Relaxed structures: ZrPdGe

One point defect at a time was put into ZrPdGe: Zr vacancy (next to 5 Ge, 6 Pd and 4 Zr); Pd-on-Zr antisite (next to 5 Ge, 6 Pd and 4 Zr). The perfect cell has 36 atoms. Its lattice was held, and the atoms relaxed.

ZrPdGe (P21/m), relaxed in PBEsol:
{"group": "P2_1/m", "cell": {"a": 6.668, "b": 3.946, "c": 11.451, "beta": 90.19}, "sites": [["Ge", "2e", 0.2469, 0.25, 0.0844], ["Ge", "2e", 0.2474, 0.75, 0.415], ["Ge", "2e", 0.2642, 0.75, 0.7499], ["Pd", "2e", 0.0034, 0.75, 0.5901], ["Pd", "2e", 0.1434, 0.75, 0.9599], ["Pd", "2e", 0.3686, 0.25, 0.2955], ["Zr", "2e", 0.0275, 0.75, 0.2076], ["Zr", "2e", 0.3393, 0.25, 0.5792], ["Zr", "2e", 0.4683, 0.25, 0.8779]]}

A neutral Zr vacancy (next to 5 Ge, 6 Pd and 4 Zr) in ZrPdGe (P21/m), 36-atom cell, relaxed in r2SCAN:
35
Lattice="-6.7222 3.9746 -0.0017 6.7222 3.9746 0.0017 0.0353 3.9746 -11.5436" pbc="T T T"
Pd -0.95 4.975 -11.073
Pd -0.95 8.936 -11.073
Ge 1.662 4.958 -10.575
Ge 1.662 8.953 -10.575
Zr -3.112 6.956 -10.12
Zr 3.583 6.956 -10.079
Zr 0.171 6.956 -9.112
Zr 0.145 10.93 -9.115
Ge -1.774 4.926 -8.599
Ge -1.774 8.986 -8.599
Pd 2.46 4.901 -8.159
Pd 2.46 9.01 -8.159
Pd 0.029 5.05 -6.816
Ge 1.877 6.956 -6.794
Pd 0.029 8.861 -6.816
Ge -5.089 6.956 -6.715
Zr -2.273 6.956 -6.653
Zr -4.399 4.947 -4.888
Ge -1.638 4.904 -4.897
Zr 2.323 4.99 -4.886
Ge 5.084 5.033 -4.895
Pd 0.058 2.981 -4.701
Pd 0.02 6.956 -4.728
Pd -2.434 2.981 -3.376
Pd -2.442 6.956 -3.392
Ge 1.804 2.981 -2.902
Ge 1.802 6.956 -2.901
Zr -0.188 0.989 -2.43
Zr -0.188 4.973 -2.43
Zr -3.571 4.974 -1.389
Zr 3.151 4.962 -1.387
Ge -1.644 2.981 -0.959
Ge -1.654 6.956 -0.948
Pd 0.975 2.981 -0.477
Pd 0.953 6.956 -0.483

A neutral Zr vacancy (next to 5 Ge, 6 Pd and 4 Zr) in ZrPdGe (P21/m), 36-atom cell, relaxed in PBEsol:
35
Lattice="-6.6683 3.946 0.0001 6.6683 3.946 -0.0001 0.0382 3.946 -11.4505" pbc="T T T"
Pd -0.943 4.938 -10.986
Pd -0.943 8.873 -10.986
Ge 1.647 4.924 -10.487
Ge 1.647 8.887 -10.487
Zr -3.078 6.905 -10.041
Zr 3.559 6.905 -10.014
Zr 0.174 6.905 -9.028
Zr 0.152 10.851 -9.045
Ge -1.76 4.881 -8.521
Ge -1.76 8.93 -8.521
Pd 2.441 4.863 -8.09
Pd 2.441 8.948 -8.09
Pd 0.038 5.015 -6.76
Pd 0.038 8.796 -6.76
Ge -5.051 6.905 -6.655
Ge 1.895 6.905 -6.732
Zr -2.26 6.905 -6.603
Ge -1.63 4.86 -4.874
Ge 5.038 5.005 -4.874
Zr -4.368 4.92 -4.834
Zr 2.3 4.945 -4.834
Pd 0.055 2.959 -4.661
Pd 0.025 6.905 -4.697
Pd -2.412 2.959 -3.351
Pd -2.417 6.905 -3.378
Ge 1.792 2.959 -2.87
Ge 1.786 6.905 -2.875
Zr -0.187 0.981 -2.416
Zr -0.187 4.938 -2.416
Zr -3.545 4.937 -1.376
Zr 3.123 4.928 -1.377
Ge -1.626 2.959 -0.955
Ge -1.637 6.905 -0.949
Pd 0.963 2.959 -0.464
Pd 0.946 6.905 -0.471

A neutral Pd-on-Zr antisite (next to 5 Ge, 6 Pd and 4 Zr) in ZrPdGe (P21/m), 36-atom cell, relaxed in r2SCAN:
36
Lattice="-6.7222 3.9746 -0.0017 6.7222 3.9746 0.0017 0.0353 3.9746 -11.5436" pbc="T T T"
Pd -0.942 4.96 -11.062
Pd -0.942 8.951 -11.062
Ge 1.675 4.966 -10.572
Ge 1.675 8.945 -10.572
Zr -3.114 6.956 -10.126
Zr 3.576 6.956 -10.075
Zr 0.176 6.956 -9.14
Zr 0.198 10.93 -9.095
Ge -1.754 4.965 -8.614
Ge -1.754 8.946 -8.614
Pd 2.477 4.909 -8.15
Pd 2.477 9.002 -8.15
Pd 4.366 6.956 -6.951
Pd 0.021 4.992 -6.799
Ge 1.747 6.956 -6.798
Pd 0.021 8.919 -6.799
Ge -5.038 6.956 -6.692
Zr -2.263 6.956 -6.642
Zr -4.39 4.94 -4.87
Ge -1.646 4.898 -4.878
Zr 2.332 4.997 -4.868
Ge 5.076 5.039 -4.876
Pd 0.073 2.981 -4.69
Pd 0.027 6.956 -4.729
Pd -2.439 6.956 -3.382
Pd -2.438 2.981 -3.348
Ge 1.812 2.981 -2.899
Ge 1.796 6.956 -2.887
Zr -0.193 0.992 -2.421
Zr -0.193 4.97 -2.421
Zr -3.568 4.974 -1.387
Zr 3.155 4.963 -1.386
Ge -1.64 2.981 -0.936
Ge -1.658 6.956 -0.946
Pd 0.971 2.981 -0.48
Pd 0.956 6.956 -0.469

A neutral Pd-on-Zr antisite (next to 5 Ge, 6 Pd and 4 Zr) in ZrPdGe (P21/m), 36-atom cell, relaxed in PBEsol:
36
Lattice="-6.6683 3.946 0.0001 6.6683 3.946 -0.0001 0.0382 3.946 -11.4505" pbc="T T T"
Pd -0.934 4.924 -10.978
Pd -0.934 8.887 -10.978
Ge 1.661 4.932 -10.482
Ge 1.661 8.879 -10.482
Zr -3.083 6.905 -10.047
Zr 3.553 6.905 -10.002
Zr 0.176 6.905 -9.063
Zr 0.201 10.851 -9.02
Ge -1.739 4.927 -8.545
Ge -1.739 8.884 -8.545
Pd 2.461 4.88 -8.076
Pd 2.461 8.931 -8.076
Pd 4.337 6.905 -6.874
Pd 0.024 4.949 -6.746
Ge 1.731 6.905 -6.737
Pd 0.024 8.862 -6.746
Ge -4.996 6.905 -6.633
Zr -2.247 6.905 -6.593
Zr -4.355 4.907 -4.822
Ge -1.633 4.857 -4.848
Zr 2.313 4.958 -4.822
Ge 5.035 5.008 -4.848
Pd 0.072 2.959 -4.655
Pd 0.03 6.905 -4.698
Pd -2.413 6.905 -3.368
Pd -2.417 2.959 -3.327
Ge 1.801 2.959 -2.872
Ge 1.78 6.905 -2.86
Zr -0.189 0.985 -2.406
Zr -0.189 4.934 -2.406
Zr -3.542 4.937 -1.375
Zr 3.126 4.928 -1.375
Ge -1.623 2.959 -0.934
Ge -1.642 6.905 -0.947
Pd 0.964 2.959 -0.467
Pd 0.95 6.905 -0.456
